Monoclinic Ru7Ga3 from first principles

Ru7Ga3 was built from Fe7Ga3 (C2/m) by replacing Fe by Ru.

How was it computed?
Structure relaxed by r2SCAN in our DFT code. Relaxed separately: PBEsol (our DFT code) and the machine-learned potential MACE-MPA-0.

Computing times, on virtual CPUs of a shared AMD EPYC server
Method | k-points | One run
r2SCAN (our DFT code) | 9×9×6 | 2.1 min on 1 CPU
PBEsol (our DFT code) | 9×9×6 | 77 s on 1 CPU
MVS (VASP) | 9×9×6 | not given
r2SCAN+rVV10 (our DFT code) | 9×9×6 | 74 s on 1 CPU
MACE-MPA-0 | n/a | under 1 s on 1 CPU
PBEsol+DMFT (w2dynamics) | 8×8×8 | not given
One run is the wall time to compute the 10-atom cell from scratch, at fixed geometry with those k-points, plus any analysis of its bands, orbitals and charges, which differs between methods. DMFT's k-points and times are for primitive cells, which can have fewer atoms, and one run covers its bands and all the iterations of its loop.

The cell's proportions changed by 44% as it relaxed. A machine-learned potential finds that this structure, once disturbed, distorts and gains at least 17 meV per atom. The density of states is a broadened average over interpolated bands, and can be 20% or more from the value at the Fermi level itself.

Where are the atoms?
The crystal is monoclinic (C2/m). Its primitive cell in POSCAR format:
Ru7Ga3
1.0
7.0373 -2.171 -0.9489
7.0373 2.171 -0.9489
-2.089 0 4.7746
Ru Ga
7 3
Direct
0 0 0
0.1993 0.1993 0.5979
0.8007 0.8007 0.4021
0.3965 0.3965 0.2116
0.6035 0.6035 0.7884
0.4103 0.4103 0.7377
0.5897 0.5897 0.2623
0 0 0.5
0.1998 0.1998 0.1112
0.8002 0.8002 0.8888

What does the calculation predict?
Property | r2SCAN | PBEsol | MACE-MPA-0
Formation energy (eV/atom) | −0.020 | −0.002 | 0.014
Volume per atom (Å³) | 13.73 | 13.57 | 14.13
Bulk modulus (GPa) | 254 | 258 | n/a
Density of states at E_F (states/eV per atom) | 0.75 | 0.81 | n/a
Shear modulus (GPa) | 87 | 79 | n/a

It has no band gap in r2SCAN, and the states at the Fermi level are mainly Ru d. The hybrid HSE12 in our DFT code has no result, as it relaxes the parent to another structure. The hybrid HSE06 in our DFT code has no result, as it relaxes the parent to another structure. Dynamical mean-field theory (PBEsol+DMFT in w2dynamics; U = 4.7 eV and J = 0.62 eV on Ru d) describes the paramagnet at 600 K. Such results depend on U and J. The paramagnet is a Fermi liquid. It has a mass enhancement of 1.4 and no large unscreened d moment.

What is known of its stability?
At 0 K, PBEsol finds it unstable, with imaginary vibration at the zone centre (down to 47i cm⁻¹).